Cu2MnSnO4 (I-42m)

Cu2MnSnO4 was built from Cu2MnSnS4 (I-42m) by replacing S by O.

Method
Structure relaxed by PBE in the program VASP. Also run on that structure: PBE+U (GPAW; U = 5.0 eV on Cu 3d, U = 3.9 eV on Mn 3d).

Computing times, on virtual CPUs of a shared server
Method | k-points | One run
PBE (VASP) | 11×11×11 | 2.9 min on 12 CPUs
r2SCAN (VASP) | 11×11×11 | 20 min on 16 CPUs
One run is the wall time to compute the 8-atom cell from scratch, at fixed geometry with those k-points, plus any analysis of its bands, orbitals and charges, which differs between methods.

A machine-learned potential finds that this structure, once disturbed, distorts and gains at least 9 meV per atom. The density of states is a broadened average over interpolated bands, and can be 20% or more from the value at the Fermi level itself. The orbitals' densities at the program's own Fermi level add up to more than the PBE density of states. Two such values in three are over 10% too low, and some by half. PBE often misses the gap of magnetic compounds like this one. The formation energy's elemental references include antiferromagnetic fcc Mn. The spins were started parallel, and another order may lie lower.

Structure
The crystal is tetragonal (I-42m). Its primitive cell in extended XYZ format, in Å:
8
Lattice="-2.4269 2.4269 4.5902 2.4269 -2.4269 4.5902 2.4269 2.4269 -4.5902" pbc="T T T"
O 1.211 -1.211 5.698
O -1.211 1.211 5.698
O 1.211 1.211 3.483
O 1.215 1.215 -1.107
Mn 0 0 0
Cu 0 2.427 2.295
Cu 2.427 0 2.295
Sn 0 0 4.59

Properties
Property | PBE | PBE+U
Formation energy (eV/atom) | −0.913 | n/a
Spin moment per atom (μB) | 0.58 | 0.61
Volume per atom (Å³) | 13.52 | n/a
Density of states at E_F (states/eV per atom) | 0.38 | 0.16

It has no band gap in PBE.